Relaxed structures: Au7Sb3

The amount of Bi in Au7Sb3 was varied, by putting it in place of one Sb atom (10-fold site) in cells of 40 and 20 atoms. In each cell the atoms and the lattice relaxed.

Au7Sb3 (C2/m), relaxed in r2SCAN:
{"group": "C2/m", "cell": {"a": 19.79, "b": 3.833, "c": 5.635, "beta": 106.47}, "sites": [["Au", "2a", 0, 0, 0], ["Au", "4i", 0.0968, 0.5, 0.8488], ["Au", "4i", 0.0972, 0.5, 0.3436], ["Au", "4i", 0.1891, 0, 0.6894], ["Sb", "2c", 0, 0, 0.5], ["Sb", "4i", 0.1988, 0, 0.1989]]}

Bi substituting for Sb (10-fold site) in Au7Sb3 (C2/m), 8.33% Bi, relaxed in PBEsol:
{"group": "P-1", "cell": {"a": 9.333, "b": 9.362, "c": 9.973, "alpha": 108.02, "beta": 90.95, "gamma": 104.8}, "sites": [["Au", "1c", 0, 0.5, 0], ["Au", "1d", 0.5, 0, 0], ["Au", "2i", 0.0233, 0.8184, 0.1999], ["Au", "2i", 0.0277, 0.3314, 0.1938], ["Au", "2i", 0.0488, 0.139, 0.3666], ["Au", "2i", 0.2031, 0.6051, 0.6289], ["Au", "2i", 0.2229, 0.4271, 0.8128], ["Au", "2i", 0.2317, 0.9253, 0.7994], ["Au", "2i", 0.2528, 0.255, 0.0028], ["Au", "2i", 0.2728, 0.5751, 0.1958], ["Au", "2i", 0.2825, 0.0762, 0.1928], ["Au", "2i", 0.2997, 0.892, 0.3713], ["Au", "2i", 0.4504, 0.3604, 0.6316], ["Au", "2i", 0.4727, 0.1765, 0.8121], ["Au", "2i", 0.475, 0.6783, 0.8062], ["Bi", "1a", 0, 0, 0], ["Sb", "1e", 0.5, 0.5, 0], ["Sb", "2i", 0.052, 0.6543, 0.4083], ["Sb", "2i", 0.1984, 0.0991, 0.5989], ["Sb", "2i", 0.2472, 0.7532, 0.0005], ["Sb", "2i", 0.3017, 0.4001, 0.4], ["Sb", "2i", 0.4498, 0.8455, 0.5936]]}

Bi substituting for Sb (10-fold site) in Au7Sb3 (C2/m), 8.33% Bi, relaxed in r2SCAN:
{"group": "P-1", "cell": {"a": 9.526, "b": 9.527, "c": 10.011, "alpha": 87.35, "beta": 74.64, "gamma": 72.13}, "sites": [["Au", "1a", 0, 0, 0], ["Au", "1e", 0.5, 0.5, 0], ["Au", "2i", 0.0647, 0.2324, 0.8263], ["Au", "2i", 0.0659, 0.7384, 0.7863], ["Au", "2i", 0.0935, 0.8056, 0.374], ["Au", "2i", 0.1528, 0.4412, 0.6276], ["Au", "2i", 0.1791, 0.5212, 0.2117], ["Au", "2i", 0.1877, 0.0109, 0.1809], ["Au", "2i", 0.2411, 0.2561, 0.0128], ["Au", "2i", 0.3041, 0.4881, 0.8283], ["Au", "2i", 0.316, 0.9791, 0.7869], ["Au", "2i", 0.3483, 0.0608, 0.3732], ["Au", "2i", 0.4014, 0.6905, 0.6232], ["Au", "2i", 0.4357, 0.7576, 0.2099], ["Au", "2i", 0.4372, 0.2728, 0.1824], ["Bi", "1d", 0.5, 0, 0], ["Sb", "1c", 0, 0.5, 0], ["Sb", "2i", 0.0933, 0.3095, 0.4059], ["Sb", "2i", 0.1591, 0.9407, 0.5881], ["Sb", "2i", 0.2533, 0.754, 0.0006], ["Sb", "2i", 0.3408, 0.5547, 0.4072], ["Sb", "2i", 0.4077, 0.1907, 0.6015]]}

Bi substituting for Sb (10-fold site) in Au7Sb3 (C2/m), 16.7% Bi, relaxed in PBEsol:
{"group": "P-1", "cell": {"a": 6.787, "b": 6.843, "c": 10.102, "alpha": 70.27, "beta": 81.53, "gamma": 64.84}, "sites": [["Au", "2i", 0.0004, 0.1832, 0.6337], ["Au", "2i", 0.1267, 0.714, 0.8045], ["Au", "2i", 0.1275, 0.5176, 0.1959], ["Au", "2i", 0.2495, 0.2544, 0], ["Au", "2i", 0.3884, 0.9681, 0.8046], ["Au", "2i", 0.3888, 0.7715, 0.1954], ["Au", "2i", 0.4998, 0.6875, 0.6262], ["Bi", "1a", 0, 0, 0], ["Sb", "1e", 0.5, 0.5, 0], ["Sb", "2i", 0.2454, 0.4509, 0.5969], ["Sb", "2i", 0.2471, 0.0459, 0.403]]}

Bi substituting for Sb (10-fold site) in Au7Sb3 (C2/m), 16.7% Bi, relaxed in r2SCAN:
{"group": "P-1", "cell": {"a": 6.651, "b": 7.018, "c": 10.229, "alpha": 70.28, "beta": 82.41, "gamma": 67.35}, "sites": [["Au", "2i", 0.0011, 0.1873, 0.626], ["Au", "2i", 0.1169, 0.7305, 0.799], ["Au", "2i", 0.1193, 0.5307, 0.199], ["Au", "2i", 0.2387, 0.2698, 0.9995], ["Au", "2i", 0.3997, 0.9556, 0.8047], ["Au", "2i", 0.401, 0.7597, 0.1976], ["Au", "2i", 0.4996, 0.3086, 0.3814], ["Bi", "1a", 0, 0, 0], ["Sb", "1e", 0.5, 0.5, 0], ["Sb", "2i", 0.2458, 0.4513, 0.5991], ["Sb", "2i", 0.2484, 0.0469, 0.4002]]}
